Relaxed structures: Cs4KCuO2Se

In Cs4KCuO2Se, every Se atom was replaced by S or Te. Each began in the structure of Cs4KCuO2Se, and the atoms and the lattice relaxed within its symmetry.

Cs4KCuO2S (P4/mmm), unstable to distortion according to a learned potential, relaxed in PBEsol:
{"group": "P4/mmm", "cell": {"a": 5.813, "c": 8.644}, "sites": [["Cs", "4i", 0, 0.5, 0.2517], ["Cu", "1b", 0, 0, 0.5], ["K", "1a", 0, 0, 0], ["O", "2g", 0, 0, 0.2937], ["S", "1c", 0.5, 0.5, 0]]}

Cs4KCuO2Te (P4/mmm), relaxed in PBEsol:
{"group": "P4/mmm", "cell": {"a": 5.942, "c": 8.835}, "sites": [["Cs", "4i", 0, 0.5, 0.2711], ["Cu", "1b", 0, 0, 0.5], ["K", "1a", 0, 0, 0], ["O", "2g", 0, 0, 0.2975], ["Te", "1c", 0.5, 0.5, 0]]}

Cs4KCuO2Te (P4/mmm), relaxed in r2SCAN+D4:
{"group": "P4/mmm", "cell": {"a": 6.006, "c": 8.896}, "sites": [["Cs", "4i", 0, 0.5, 0.2725], ["Cu", "1b", 0, 0, 0.5], ["K", "1a", 0, 0, 0], ["O", "2g", 0, 0, 0.2985], ["Te", "1c", 0.5, 0.5, 0]]}

Cs4KCuO2Te (P4/mmm), held on the lattice of Cs4KCuO2Se, relaxed in r2SCAN:
{"group": "P4/mmm", "cell": {"a": 5.945, "c": 8.764}, "sites": [["Cs", "4i", 0, 0.5, 0.273], ["Cu", "1b", 0, 0, 0.5], ["K", "1a", 0, 0, 0], ["O", "2g", 0, 0, 0.2963], ["Te", "1c", 0.5, 0.5, 0]]}

Cs4KCuO2Te (P4/mmm), held on the lattice of Cs4KCuO2Se, relaxed in PBEsol:
{"group": "P4/mmm", "cell": {"a": 5.862, "c": 8.699}, "sites": [["Cs", "4i", 0, 0.5, 0.2721], ["Cu", "1b", 0, 0, 0.5], ["K", "1a", 0, 0, 0], ["O", "2g", 0, 0, 0.2952], ["Te", "1c", 0.5, 0.5, 0]]}
